Relaxed structures from a DFT study of interstitial Ru in Y2O3 (Ia-3)

They can include metastable forms and reference structures, such as a clean host or a free molecule. Learned potentials proposed many of the starting structures, and made any amorphous part.

A periodic cell (O48RuY32, charge +2), relaxed in r2SCAN:
81
Lattice="0 0 -10.6087 0 10.6087 0 10.6087 0 0" pbc="T T T"
Y 0.027 5.301 -10.607
O 3.805 1.392 -9.575
O 6.775 3.926 -9.599
O 1.51 6.677 -9.553
O 9.014 9.185 -9.406
O 4.228 9.114 -9.255
O 9.551 1.51 -9.234
O 1.042 3.812 -9.222
O 6.506 6.896 -9.186
O 6.657 1.074 -9.115
O 3.931 4.292 -9.129
O 1.377 9.6 -9.138
O 9.185 6.505 -9.017
Y 5.271 2.663 -8.311
Y 0.152 7.966 -8.269
Y 2.991 0.026 -7.971
Y 7.644 5.152 -7.967
Ru 7.956 7.955 -7.955
Y 8.268 0.151 -7.944
Y 2.313 5.275 -7.941
Y 0.033 2.639 -7.601
Y 5.151 7.944 -7.643
O 6.727 9.405 -6.895
O 1.373 1.01 -6.783
O 9.256 4.228 -6.797
O 3.927 6.311 -6.774
O 4.262 1.489 -6.69
O 6.361 3.792 -6.679
O 1.076 6.797 -6.657
O 9.406 9.015 -6.726
O 6.896 6.725 -6.504
O 3.793 9.233 -6.359
O 9.137 1.377 -6.313
O 1.498 3.91 -6.337
Y 5.277 0.001 -5.305
Y 2.652 2.293 -5.302
Y 7.972 2.99 -5.275
Y 0.011 5.293 -5.293
Y 5.307 5.276 -5.302
Y 2.664 7.601 -5.27
Y 0.001 10.606 -5.279
Y 7.945 8.267 -5.151
O 6.782 1.372 -4.293
O 3.831 3.927 -4.282
O 1.488 9.221 -4.263
O 9.116 6.656 -4.226
O 1.022 1.471 -3.928
O 9.576 3.805 -3.91
O 4.293 6.781 -3.931
O 6.313 9.137 -3.926
O 3.928 1.021 -3.83
O 6.691 4.262 -3.814
O 1.394 6.336 -3.805
O 9.234 9.551 -3.793
Y 5.302 2.652 -3.01
Y 0.028 7.939 -2.989
Y 2.293 0.001 -2.652
Y 7.601 0.032 -2.664
Y 3.011 5.302 -2.651
Y 8.311 5.27 -2.639
Y 0.001 2.65 -2.294
Y 5.276 7.971 -2.313
O 9.221 1.04 -1.489
O 1.376 4.281 -1.474
O 6.678 6.359 -1.51
O 3.91 9.575 -1.498
O 6.336 1.498 -1.394
O 4.282 3.83 -1.376
O 9.599 6.774 -1.377
O 1.011 9.129 -1.372
O 6.796 9.255 -1.077
O 1.472 1.375 -1.021
O 9.131 3.93 -1.01
O 3.814 6.69 -1.04
Y 7.967 7.644 -0.152
Y 5.292 0.01 -0.011
Y 10.606 0.025 -0.001
Y 7.939 2.312 -0.028
Y 2.652 3.009 -0.002
Y 5.302 5.305 -0.025
Y 2.64 8.309 -0.032

A periodic cell (O48RuY32, charge +4, atomic moments summing to 1.9 μB), relaxed in r2SCAN:
81
Lattice="0 0 -10.6087 0 10.6087 0 10.6087 0 0" pbc="T T T"
O 3.809 1.38 -9.582
O 6.764 3.918 -9.641
O 1.506 6.671 -9.549
O 4.212 9.101 -9.268
O 8.769 9.147 -9.322
O 9.553 1.483 -9.23
O 1.062 3.8 -9.232
O 3.939 4.293 -9.151
O 6.587 6.989 -9.182
O 6.654 1.087 -9.102
O 1.337 9.605 -9.138
O 9.162 6.56 -8.92
Y 5.252 2.659 -8.32
Y 0.227 7.95 -8.244
Y 2.987 0.029 -7.978
Y 7.681 5.031 -8.021
Ru 7.966 7.951 -7.963
Y 8.251 0.262 -7.905
Y 2.336 5.263 -7.949
Y 5.096 7.951 -7.682
Y 0.071 2.632 -7.607
O 6.769 9.342 -7.006
O 1.385 0.999 -6.776
O 9.278 4.204 -6.825
O 3.987 6.296 -6.789
O 4.261 1.492 -6.696
O 6.379 3.809 -6.696
O 1.113 6.8 -6.659
O 9.344 8.913 -6.744
O 7.164 6.754 -6.605
O 3.816 9.23 -6.378
O 9.169 1.375 -6.285
O 1.515 3.912 -6.345
Y 5.25 0.024 -5.29
Y 2.655 2.298 -5.304
Y 7.985 2.992 -5.271
Y 5.285 5.223 -5.278
Y 0.027 5.287 -5.298
Y 2.692 7.599 -5.268
Y 0.043 0.016 -5.25
Y 7.96 8.275 -5.045
O 6.786 1.369 -4.311
O 3.844 3.918 -4.287
O 1.515 9.216 -4.263
O 9.124 6.654 -4.209
O 1.036 1.467 -3.929
O 9.586 3.806 -3.922
O 4.314 6.763 -3.945
O 6.298 9.141 -3.948
O 3.937 1.02 -3.835
O 6.701 4.251 -3.815
O 1.408 6.332 -3.821
O 9.255 9.549 -3.794
Y 5.31 2.639 -3.004
Y 0.062 7.931 -2.991
Y 7.607 0.048 -2.671
Y 3.009 5.294 -2.664
Y 2.316 10.607 -2.653
Y 8.324 5.244 -2.647
Y 0.013 2.653 -2.314
Y 5.261 7.97 -2.326
O 9.232 1.041 -1.502
O 1.387 4.273 -1.483
O 6.678 6.352 -1.524
O 3.916 9.569 -1.497
O 6.345 1.486 -1.397
O 4.287 3.825 -1.389
O 9.633 6.759 -1.37
O 1.01 9.137 -1.373
O 3.807 6.685 -1.055
O 6.807 9.247 -1.11
O 1.48 1.374 -1.031
O 9.146 3.922 -1.007
Y 7.971 7.626 -0.272
Y 5.28 5.276 -0.068
Y 5.297 0.005 -0.021
Y 0.038 0.069 -0.04
Y 7.946 2.3 -0.047
Y 2.669 2.995 -0.015
Y 0.072 5.268 -0.028
Y 2.632 8.302 -0.049

A periodic cell (O48RuY32), relaxed in r2SCAN:
81
Lattice="0 0 -10.6087 0 10.6087 0 10.6087 0 0" pbc="T T T"
Y 2.675 3.033 -10.599
Y 5.353 5.334 -10.582
Y 10.581 5.315 -10.586
Y 5.314 10.595 -10.602
O 9.309 9.357 -9.864
O 3.817 1.389 -9.571
O 1.504 6.686 -9.591
O 6.82 3.946 -9.535
O 9.588 1.553 -9.271
O 1.034 3.813 -9.218
O 4.273 9.095 -9.214
O 1.451 9.626 -9.16
O 6.684 1.066 -9.132
O 3.943 4.296 -9.097
O 9.18 6.492 -9.059
O 6.458 6.848 -9.123
Y 0.096 8.012 -8.368
Y 5.307 2.659 -8.313
Y 8.334 0.033 -8.099
Y 3.025 0.005 -7.958
Y 2.279 5.298 -7.954
Ru 7.957 7.957 -7.959
Y 7.578 5.271 -7.811
Y 10.605 2.643 -7.599
Y 5.209 7.898 -7.543
O 6.734 9.419 -6.854
O 1.36 1.006 -6.816
O 9.228 4.237 -6.779
O 3.853 6.286 -6.753
O 9.455 9.065 -6.789
O 4.27 1.49 -6.694
O 1.032 6.816 -6.697
O 6.324 3.75 -6.642
O 9.093 1.357 -6.377
O 1.487 3.912 -6.341
O 3.8 9.225 -6.321
O 6.601 6.555 -6.042
Y 2.63 2.268 -5.313
Y 7.948 2.964 -5.275
Y 10.599 5.315 -5.31
Y 2.628 7.589 -5.28
Y 5.331 10.597 -5.325
Y 10.559 10.576 -5.331
Y 5.189 5.194 -5.242
Y 7.902 8.187 -5.229
O 6.792 1.355 -4.26
O 1.457 9.215 -4.301
O 9.133 6.652 -4.219
O 3.701 3.85 -4.147
O 1.003 1.455 -3.974
O 3.94 0.991 -3.864
O 9.559 3.812 -3.934
O 4.212 6.768 -3.884
O 6.318 9.129 -3.924
O 6.647 4.19 -3.755
O 1.368 6.334 -3.804
O 9.22 9.538 -3.818
Y 5.272 2.613 -2.96
Y 0.008 7.951 -2.984
Y 7.63 0.012 -2.657
Y 2.322 10.592 -2.708
Y 2.982 5.318 -2.595
Y 8.282 5.288 -2.647
Y 0.031 2.688 -2.343
Y 5.295 7.959 -2.32
O 9.264 1.11 -1.548
O 6.692 6.373 -1.486
O 3.936 9.577 -1.499
O 6.353 1.489 -1.37
O 1.363 4.31 -1.438
O 9.594 6.782 -1.38
O 1.091 9.142 -1.419
O 4.301 3.846 -1.329
O 1.602 1.452 -1.155
O 6.78 9.257 -1.085
O 9.121 3.947 -1.043
O 3.847 6.696 -1.002
Y 0.113 0.107 -0.061
Y 8.01 7.722 -0.075
Y 7.963 2.34 -0.028
Y 2.676 8.322 -0.023

A periodic cell (O48RuY32, atomic moments summing to 2 μB), relaxed in r2SCAN:
81
Lattice="0 0 -10.6087 0 10.6087 0 10.6087 0 0" pbc="T T T"
Y 5.314 10.599 -10.6
O 3.812 1.377 -9.57
O 6.785 3.898 -9.585
O 1.518 6.674 -9.573
O 9.168 9.233 -9.586
O 9.572 1.518 -9.238
O 1.047 3.806 -9.234
O 9.234 6.328 -9.167
O 6.332 6.744 -9.231
O 4.247 9.12 -9.235
O 6.678 1.059 -9.121
O 3.924 4.259 -9.116
O 1.405 9.585 -9.128
Y 5.289 2.646 -8.307
Y 0.083 7.948 -8.302
Y 2.996 0.015 -7.957
Y 8.301 0.082 -7.962
Y 2.307 5.288 -7.955
Ru 7.956 7.956 -7.956
Y 7.611 5.22 -7.949
Y 0.014 2.657 -7.605
Y 5.221 7.962 -7.609
O 1.379 1.043 -6.796
O 9.235 4.243 -6.791
O 3.898 6.326 -6.784
O 4.257 1.496 -6.678
O 6.34 3.784 -6.674
O 1.057 6.792 -6.676
O 9.579 9.166 -6.682
O 6.678 9.583 -6.744
O 9.127 1.405 -6.328
O 1.491 3.925 -6.341
O 6.744 6.677 -6.326
O 3.786 9.237 -6.339
Y 5.294 -0.001 -5.291
Y 10.607 0.011 -5.296
Y 2.65 2.306 -5.298
Y 7.956 2.994 -5.287
Y 5.291 5.294 -5.303
Y 10.598 5.312 -5.313
Y 2.645 7.604 -5.29
Y 7.962 8.301 -5.22
O 6.793 1.378 -4.258
O 3.804 3.92 -4.258
O 1.494 9.232 -4.259
O 9.121 6.678 -4.243
O 1.044 1.496 -3.922
O 9.57 3.81 -3.924
O 4.258 6.794 -3.925
O 6.328 9.128 -3.898
O 3.92 1.044 -3.804
O 6.678 4.256 -3.806
O 1.378 6.341 -3.811
O 9.238 9.572 -3.785
Y 5.297 2.65 -2.996
Y 0.015 7.955 -2.993
Y 2.306 0.004 -2.651
Y 2.998 5.298 -2.652
Y 8.306 5.29 -2.659
Y 7.606 0.012 -2.645
Y 0.007 2.652 -2.307
Y 5.289 7.955 -2.309
O 9.235 1.046 -1.497
O 1.383 4.258 -1.499
O 6.674 6.338 -1.517
O 3.926 9.57 -1.492
O 6.343 1.492 -1.379
O 4.26 3.805 -1.381
O 9.584 6.782 -1.404
O 1.045 9.117 -1.379
O 6.791 9.233 -1.059
O 1.5 1.382 -1.046
O 9.119 3.924 -1.046
O 3.809 6.679 -1.044
Y 7.95 7.61 -0.082
Y 0.013 0.008 0
Y 7.956 2.309 -0.016
Y 2.655 2.997 -0.005
Y 0.009 5.303 -0.011
Y 5.305 5.29 -0.007
Y 2.658 8.307 -0.013

A periodic cell (O48RuY32, charge -2), relaxed in r2SCAN:
81
Lattice="0 0 -10.6087 0 10.6087 0 10.6087 0 0" pbc="T T T"
Y 2.606 2.934 -10.552
O 3.924 1.395 -9.636
O 6.769 3.933 -9.57
O 1.509 6.601 -9.605
O 8.994 9.201 -9.646
O 1.272 9.293 -9.416
O 9.451 1.613 -9.275
O 4.261 9.065 -9.26
O 1.025 3.84 -9.221
O 6.319 6.778 -9.234
O 6.681 1.022 -9.117
O 3.919 4.244 -9.099
O 9.188 6.3 -9.144
Y 5.326 2.644 -8.313
Y 10.582 7.928 -8.292
Ru 0.799 -0.001 -7.957
Y 3.22 0.002 -7.958
Y 8.401 0 -7.957
Y 2.3 5.305 -7.957
Y 7.587 5.304 -7.958
Y 10.585 2.679 -7.624
Y 5.327 7.965 -7.602
O 9.188 4.307 -6.772
O 3.919 6.365 -6.815
O 6.683 9.586 -6.799
O 4.26 1.546 -6.654
O 6.318 3.83 -6.681
O 1.023 6.769 -6.694
O 9.456 9.001 -6.638
O 1.274 1.313 -6.496
O 8.995 1.409 -6.27
O 1.51 4.008 -6.31
O 6.77 6.676 -6.345
O 3.925 9.214 -6.281
Y 2.605 7.676 -5.364
Y 5.334 0.034 -5.296
Y 10.571 0.004 -5.293
Y 7.936 3.03 -5.291
Y 5.266 5.322 -5.305
Y 10.596 5.316 -5.308
Y 7.915 8.29 -5.287
Y 2.624 2.36 -5.229
O 9.08 6.668 -4.26
O 1.475 9.238 -4.254
O 6.784 1.412 -4.223
O 3.815 3.961 -4.225
O 4.224 6.819 -3.951
O 9.558 3.82 -3.913
O 6.308 9.14 -3.923
O 3.93 1.063 -3.792
O 1.045 1.506 -3.83
O 6.648 4.289 -3.797
O 1.364 6.355 -3.82
O 9.181 9.534 -3.778
Y 5.287 2.662 -2.975
Y 10.59 7.96 -3.015
Y 2.293 0.001 -2.652
Y 7.593 0.001 -2.653
Y 2.967 5.305 -2.653
Y 8.289 5.304 -2.654
Y 10.588 2.649 -2.29
Y 5.285 7.948 -2.332
O 9.181 1.074 -1.527
O 1.364 4.253 -1.489
O 6.648 6.322 -1.509
O 1.045 9.105 -1.474
O 3.929 9.547 -1.513
O 6.307 1.47 -1.385
O 4.225 3.792 -1.357
O 9.557 6.789 -1.392
O 1.475 1.372 -1.051
O 3.815 6.648 -1.08
O 6.784 9.196 -1.087
O 9.079 3.942 -1.045
Y 2.624 8.249 -0.076
Y 10.573 -0.001 -0.009
Y 7.913 2.319 -0.019
Y 5.266 5.287 0
Y 10.597 5.292 0.001
Y 7.936 7.581 -0.015
Y 5.336 10.575 -0.011

A periodic cell (O48RuY32, charge -1, atomic moments summing to 1 μB), relaxed in r2SCAN:
81
Lattice="0 0 -10.6087 0 10.6087 0 10.6087 0 0" pbc="T T T"
Y 2.622 2.958 -10.577
O 3.885 1.391 -9.617
O 6.77 3.933 -9.57
O 1.498 6.621 -9.592
O 9.06 9.22 -9.594
O 9.447 1.61 -9.275
O 4.257 9.082 -9.251
O 1.308 9.339 -9.347
O 1.034 3.842 -9.235
O 6.327 6.79 -9.233
O 6.66 1.027 -9.123
O 3.918 4.25 -9.106
O 9.195 6.3 -9.138
Y 5.315 2.652 -8.313
Y 10.578 7.88 -8.273
Ru 0.69 0.001 -7.958
Y 3.184 0 -7.958
Y 8.312 0 -7.957
Y 2.307 5.305 -7.957
Y 7.582 5.304 -7.957
Y 10.578 2.73 -7.642
Y 5.315 7.957 -7.602
O 9.194 4.308 -6.776
O 3.918 6.359 -6.808
O 6.66 9.582 -6.793
O 4.255 1.528 -6.664
O 6.326 3.818 -6.682
O 1.034 6.768 -6.68
O 1.308 1.272 -6.567
O 9.447 8.999 -6.64
O 9.061 1.391 -6.321
O 1.498 3.99 -6.323
O 6.77 6.676 -6.345
O 3.885 9.218 -6.299
Y 5.316 0.019 -5.287
Y 7.945 3.009 -5.304
Y 5.277 5.315 -5.305
Y 10.597 5.314 -5.295
Y 2.621 7.652 -5.337
Y 7.912 8.281 -5.281
Y 10.579 10.582 -5.253
Y 2.634 2.355 -5.247
O 9.087 6.67 -4.25
O 6.792 1.398 -4.245
O 3.812 3.953 -4.238
O 1.481 9.229 -4.243
O 1.037 1.496 -3.865
O 9.555 3.813 -3.924
O 4.239 6.811 -3.94
O 6.309 9.135 -3.915
O 3.924 1.063 -3.796
O 6.661 4.277 -3.808
O 1.367 6.351 -3.809
O 9.192 9.538 -3.775
Y 5.293 2.661 -2.986
Y 10.593 7.95 -3
Y 2.301 0 -2.653
Y 7.588 0.001 -2.654
Y 2.98 5.305 -2.652
Y 8.284 5.304 -2.652
Y 10.591 2.659 -2.306
Y 5.291 7.949 -2.32
O 9.191 1.071 -1.531
O 1.367 4.257 -1.499
O 6.66 6.334 -1.498
O 3.924 9.548 -1.508
O 6.31 1.474 -1.392
O 4.24 3.799 -1.366
O 9.554 6.798 -1.382
O 1.038 9.113 -1.441
O 1.481 1.381 -1.064
O 9.087 3.94 -1.053
O 3.812 6.657 -1.066
O 6.792 9.211 -1.064
Y 10.579 0.028 -0.054
Y 2.634 8.255 -0.059
Y 7.912 2.328 -0.024
Y 5.277 5.294 0
Y 10.599 5.295 -0.012
Y 7.945 7.601 -0.002
Y 5.318 10.59 -0.019

A periodic cell (O48RuY32, charge +1, atomic moments summing to 1 μB), relaxed in r2SCAN:
81
Lattice="0 0 -10.6087 0 10.6087 0 10.6087 0 0" pbc="T T T"
Y 10.595 0 -10.603
Y 2.631 3.001 -10.604
Y 10.606 5.321 -10.596
O 3.803 1.379 -9.574
O 6.763 3.881 -9.608
O 1.49 6.687 -9.55
O 9.045 9.189 -9.42
O 6.292 6.718 -9.285
O 4.227 9.121 -9.254
O 9.569 1.51 -9.229
O 1.025 3.83 -9.22
O 6.673 1.049 -9.106
O 3.91 4.258 -9.13
O 9.16 6.474 -9.054
O 1.379 9.595 -9.132
Y 5.275 2.644 -8.317
Y 0.115 7.987 -8.238
Y 2.991 0.013 -7.963
Y 7.599 5.17 -7.991
Ru 7.956 7.955 -7.955
Y 8.313 0.132 -7.921
Y 2.313 5.29 -7.949
Y 5.187 7.924 -7.674
Y 0.028 2.658 -7.595
O 6.752 9.437 -6.859
O 1.394 1.044 -6.782
O 9.239 4.253 -6.806
O 3.924 6.316 -6.779
O 4.279 1.472 -6.692
O 6.343 3.792 -6.683
O 1.076 6.79 -6.657
O 9.621 9.192 -6.626
O 6.866 6.722 -6.491
O 3.813 9.224 -6.362
O 9.149 1.422 -6.304
O 1.5 3.923 -6.338
Y 0.023 0.034 -5.261
Y 2.673 2.302 -5.308
Y 7.968 3.008 -5.285
Y 0.003 5.303 -5.302
Y 5.316 5.301 -5.308
Y 2.659 7.612 -5.282
Y 5.306 10.589 -5.317
Y 8.014 8.303 -5.201
O 6.801 1.367 -4.293
O 3.842 3.93 -4.295
O 9.125 6.67 -4.232
O 1.514 9.238 -4.237
O 1.076 1.526 -3.895
O 9.575 3.811 -3.912
O 4.276 6.787 -3.939
O 6.345 9.114 -3.933
O 3.948 1.014 -3.834
O 6.692 4.266 -3.816
O 1.385 6.342 -3.808
O 9.251 9.569 -3.765
Y 5.309 2.644 -3.02
Y 0.028 7.952 -2.979
Y 7.601 0.016 -2.659
Y 2.994 5.289 -2.664
Y 2.31 0.014 -2.639
Y 8.311 5.286 -2.645
Y 10.603 2.658 -2.284
Y 5.276 7.959 -2.324
O 9.22 1.036 -1.487
O 1.356 4.288 -1.469
O 6.661 6.342 -1.539
O 3.918 9.569 -1.495
O 6.337 1.491 -1.392
O 4.228 3.776 -1.408
O 9.567 6.796 -1.37
O 1.028 9.125 -1.364
O 3.789 6.673 -1.066
O 6.788 9.241 -1.071
O 1.46 1.371 -1.008
O 9.111 3.935 -1.01
Y 7.897 7.608 -0.102
Y 5.301 -0.001 -0.001
Y 7.944 2.295 -0.018
Y 5.281 5.269 -0.042
Y 2.644 8.299 -0.02

A periodic cell (O48RuY32, charge +3, atomic moments summing to 0.9 μB), relaxed in r2SCAN:
81
Lattice="0 0 -10.6087 0 10.6087 0 10.6087 0 0" pbc="T T T"
O 3.809 1.389 -9.574
O 6.767 3.934 -9.612
O 1.508 6.677 -9.551
O 8.94 9.174 -9.371
O 4.223 9.106 -9.254
O 9.55 1.507 -9.234
O 1.047 3.809 -9.221
O 6.541 6.972 -9.175
O 6.659 1.081 -9.107
O 3.93 4.297 -9.135
O 1.369 9.613 -9.146
O 9.174 6.541 -8.94
Y 5.263 2.666 -8.312
Y 0.195 7.978 -8.271
Y 2.988 0.031 -7.973
Y 7.641 5.109 -7.978
Ru 7.956 7.955 -7.956
Y 8.271 0.194 -7.933
Y 2.316 5.271 -7.939
Y 0.041 2.636 -7.6
Y 5.109 7.933 -7.641
O 6.738 9.37 -6.972
O 1.374 1.006 -6.777
O 9.254 4.221 -6.805
O 3.935 6.298 -6.766
O 4.257 1.493 -6.691
O 6.361 3.795 -6.678
O 1.081 6.805 -6.658
O 9.37 8.939 -6.737
O 6.971 6.737 -6.541
O 3.796 9.234 -6.36
O 9.145 1.369 -6.3
O 1.495 3.913 -6.338
Y 0.017 0.011 -5.257
Y 5.256 0.017 -5.291
Y 2.647 2.301 -5.304
Y 7.973 2.987 -5.271
Y 0.011 5.292 -5.292
Y 5.292 5.255 -5.285
Y 2.667 7.6 -5.262
Y 7.934 8.269 -5.108
O 6.776 1.373 -4.298
O 3.832 3.924 -4.278
O 1.493 9.221 -4.258
O 9.108 6.658 -4.22
O 1.026 1.47 -3.925
O 9.575 3.808 -3.913
O 4.297 6.776 -3.93
O 6.299 9.144 -3.934
O 3.924 1.025 -3.831
O 6.692 4.257 -3.81
O 1.39 6.337 -3.808
O 9.235 9.55 -3.796
Y 5.304 2.647 -3.002
Y 0.033 7.939 -2.987
Y 7.6 0.04 -2.668
Y 3.003 5.304 -2.656
Y 8.312 5.261 -2.636
Y 2.302 10.607 -2.647
Y 0 2.655 -2.302
Y 5.27 7.972 -2.316
O 9.22 1.045 -1.493
O 1.379 4.277 -1.472
O 6.678 6.361 -1.507
O 3.913 9.574 -1.494
O 6.338 1.494 -1.391
O 4.278 3.831 -1.379
O 9.612 6.766 -1.368
O 1.006 9.135 -1.373
O 6.804 9.253 -1.084
O 1.471 1.378 -1.025
O 9.137 3.929 -1.005
O 3.811 6.69 -1.045
Y 7.978 7.642 -0.195
Y 0.011 0.046 -0.017
Y 5.292 0.011 -0.011
Y 7.938 2.315 -0.033
Y 2.657 3.001 0
Y 0.048 5.285 -0.012
Y 5.286 5.29 -0.047
Y 2.637 8.311 -0.041

A periodic cell (O48RuY32, charge +6), relaxed in r2SCAN:
81
Lattice="0 0 -10.6087 0 10.6087 0 10.6087 0 0" pbc="T T T"
O 3.812 1.388 -9.58
O 6.786 3.964 -9.636
O 1.514 6.659 -9.548
O 4.184 9.105 -9.277
O 8.733 9.133 -9.3
O 9.536 1.474 -9.238
O 1.063 3.785 -9.231
O 3.943 4.303 -9.16
O 6.642 1.121 -9.106
O 6.632 7.191 -9.147
O 1.331 9.616 -9.142
O 9.154 6.599 -8.846
Y 5.239 2.682 -8.316
Y 0.31 7.935 -8.253
Y 2.981 0.057 -7.983
Y 7.718 4.991 -7.987
Ru 7.97 7.949 -7.96
Y 8.213 0.297 -7.939
Y 2.345 5.236 -7.945
Y 5.008 7.969 -7.679
Y 0.084 2.607 -7.613
O 6.778 9.293 -7.078
O 1.381 0.989 -6.768
O 9.291 4.166 -6.822
O 3.995 6.286 -6.784
O 9.305 8.709 -6.773
O 4.259 1.507 -6.695
O 6.392 3.817 -6.689
O 1.141 6.797 -6.654
O 7.208 6.765 -6.622
O 3.809 9.243 -6.378
O 9.145 1.327 -6.291
O 1.507 3.905 -6.349
Y 5.226 0.048 -5.269
Y 2.651 2.307 -5.3
Y 7.984 2.974 -5.256
Y 5.272 5.202 -5.256
Y 0.035 5.274 -5.291
Y 0.061 0.042 -5.22
Y 2.693 7.601 -5.243
Y 7.933 8.244 -4.989
O 6.774 1.368 -4.312
O 3.835 3.914 -4.28
O 1.516 9.22 -4.26
O 9.109 6.641 -4.198
O 6.28 9.143 -3.951
O 1.041 1.47 -3.925
O 9.583 3.802 -3.924
O 4.319 6.759 -3.939
O 3.932 1.029 -3.831
O 6.7 4.245 -3.804
O 1.402 6.335 -3.824
O 9.244 9.537 -3.82
Y 5.305 2.638 -2.996
Y 0.069 7.932 -2.992
Y 7.611 0.068 -2.679
Y 2.999 5.29 -2.668
Y 2.326 0.004 -2.65
Y 8.322 5.225 -2.638
Y 0.02 2.658 -2.322
Y 5.254 7.967 -2.323
O 9.235 1.048 -1.514
O 1.393 4.266 -1.489
O 6.69 6.366 -1.495
O 3.921 9.566 -1.496
O 6.348 1.489 -1.396
O 4.281 3.821 -1.394
O 9.65 6.759 -1.364
O 1.004 9.144 -1.381
O 3.807 6.682 -1.057
O 6.821 9.263 -1.118
O 1.486 1.377 -1.038
O 9.159 3.924 -1.005
Y 7.999 7.663 -0.326
Y 0.05 0.086 -0.059
Y 7.945 2.319 -0.065
Y 5.261 5.248 -0.101
Y 2.629 8.3 -0.077
Y 5.284 0.022 -0.028
Y 2.67 2.987 -0.02
Y 0.099 5.245 -0.05

A periodic cell (O48RuY32, charge +6, atomic moments summing to 1.9 μB), relaxed in r2SCAN:
81
Lattice="0 0 -10.6087 0 10.6087 0 10.6087 0 0" pbc="T T T"
Y 7.914 7.567 -10.592
O 3.3 1.353 -9.491
O 6.788 3.934 -9.55
O 1.493 6.699 -9.53
O 9.072 9.152 -9.502
Ru 1.293 1.29 -9.341
O 9.919 1.336 -9.283
O 1.161 3.244 -9.254
O 1.333 9.945 -9.297
O 3.921 4.248 -9.189
O 6.353 6.812 -9.216
O 4.243 9.133 -9.198
O 6.702 1.087 -9.118
O 9.265 6.285 -9.103
Y 5.326 2.7 -8.243
Y 10.554 7.868 -8.247
Y 2.378 5.329 -7.917
Y 7.577 5.332 -7.94
Y 8.291 10.566 -7.912
Y 3.181 10.426 -7.771
Y 5.359 7.919 -7.579
Y 10.392 2.841 -7.461
O 1.367 1.158 -7.37
O 3.929 6.316 -6.806
O 6.713 9.57 -6.796
O 4.244 1.43 -6.698
O 6.316 3.805 -6.682
O 9.142 4.381 -6.696
O 1.062 6.777 -6.68
O 9.596 9.131 -6.655
O 9.139 1.415 -6.363
O 1.421 3.903 -6.396
O 6.8 6.694 -6.329
O 3.91 9.148 -6.233
Y 2.703 2.371 -5.293
Y 7.915 3.033 -5.252
Y 5.328 5.328 -5.287
Y 10.604 5.342 -5.253
Y 2.668 7.582 -5.286
Y 7.953 8.284 -5.287
Y 5.361 10.603 -5.266
Y 10.53 10.594 -5.225
O 6.809 1.393 -4.266
O 3.798 3.933 -4.3
O 1.508 9.26 -4.316
O 9.129 6.697 -4.235
O 1.084 1.498 -3.917
O 9.571 3.819 -3.899
O 4.275 6.801 -3.917
O 6.376 9.12 -3.915
O 3.929 1.066 -3.829
O 6.694 4.281 -3.816
O 1.393 6.344 -3.797
O 9.26 9.604 -3.768
Y 5.333 2.671 -3.039
Y 0.018 7.922 -3.047
Y 7.559 0.019 -2.696
Y 8.276 5.325 -2.655
Y 3.037 5.361 -2.694
Y 2.364 10.557 -2.742
Y 10.557 2.696 -2.329
Y 5.329 7.96 -2.328
O 9.156 1.105 -1.542
O 4.398 3.926 -1.475
O 1.422 4.221 -1.459
O 6.7 6.383 -1.493
O 3.953 9.591 -1.484
O 6.285 1.511 -1.353
O 9.608 6.847 -1.353
O 1.094 9.091 -1.444
O 9.132 3.96 -1.023
O 3.815 6.715 -1.041
O 6.843 9.266 -1.004
O 1.335 1.319 -0.674
Y 10.216 10.246 -0.36
Y 2.892 3.164 -0.195
Y 7.872 2.365 -0.061
Y 10.592 5.387 -0.082
Y 5.358 5.371 -0.009
Y 2.701 8.292 -0.043
Y 5.375 10.54 -0.016

A periodic cell (O48RuY32, charge +6, atomic moments summing to 3.6 μB), relaxed in r2SCAN:
81
Lattice="0 0 -10.6087 0 10.6087 0 10.6087 0 0" pbc="T T T"
O 3.813 1.39 -9.581
O 6.779 3.957 -9.638
O 1.507 6.671 -9.543
O 4.194 9.104 -9.28
O 8.794 9.15 -9.306
O 9.542 1.495 -9.243
O 1.064 3.795 -9.227
O 3.946 4.305 -9.157
O 6.621 7.12 -9.158
O 1.348 9.631 -9.152
O 6.647 1.116 -9.115
O 9.162 6.61 -8.807
Y 5.254 2.679 -8.315
Y 0.309 7.971 -8.237
Y 2.985 0.043 -7.983
Y 7.698 4.998 -7.984
Ru 7.967 7.951 -7.963
Y 8.234 0.293 -7.943
Y 2.338 5.25 -7.944
Y 5.016 7.93 -7.69
Y 0.069 2.612 -7.612
O 6.771 9.291 -7.119
O 1.377 0.987 -6.77
O 9.285 4.175 -6.811
O 3.977 6.27 -6.776
O 9.312 8.78 -6.768
O 4.257 1.498 -6.7
O 6.39 3.797 -6.683
O 1.132 6.798 -6.648
O 7.141 6.75 -6.621
O 3.816 9.23 -6.384
O 9.153 1.335 -6.288
O 1.51 3.903 -6.346
Y 5.232 0.032 -5.281
Y 2.651 2.297 -5.313
Y 7.989 2.967 -5.258
Y 5.289 5.213 -5.276
Y 0.024 5.283 -5.298
Y 2.694 7.599 -5.256
Y 0.041 0.024 -5.231
Y 7.945 8.223 -5.015
O 6.771 1.36 -4.316
O 3.836 3.912 -4.281
O 1.512 9.213 -4.257
O 9.12 6.633 -4.188
O 6.285 9.135 -3.97
O 1.039 1.468 -3.925
O 9.585 3.801 -3.917
O 4.321 6.757 -3.946
O 3.925 1.027 -3.831
O 6.703 4.245 -3.807
O 1.406 6.334 -3.813
O 9.244 9.527 -3.813
Y 5.32 2.636 -3.005
Y 0.057 7.93 -2.985
Y 7.614 0.054 -2.691
Y 3.009 5.3 -2.668
Y 8.318 5.238 -2.627
Y 2.314 10.601 -2.65
Y 0.003 2.657 -2.313
Y 5.266 7.971 -2.333
O 9.229 1.046 -1.51
O 1.397 4.266 -1.488
O 6.688 6.373 -1.504
O 3.917 9.567 -1.505
O 6.346 1.492 -1.401
O 4.283 3.824 -1.393
O 1.002 9.143 -1.373
O 9.646 6.766 -1.348
O 3.811 6.688 -1.061
O 6.811 9.268 -1.13
O 1.487 1.38 -1.037
O 9.161 3.932 -1.001
Y 7.986 7.679 -0.303
Y 7.942 2.324 -0.06
Y 5.281 5.267 -0.087
Y 2.63 8.302 -0.062
Y 5.299 0.011 -0.02
Y 0.035 0.079 -0.041
Y 2.671 2.996 -0.005
Y 0.09 5.261 -0.037
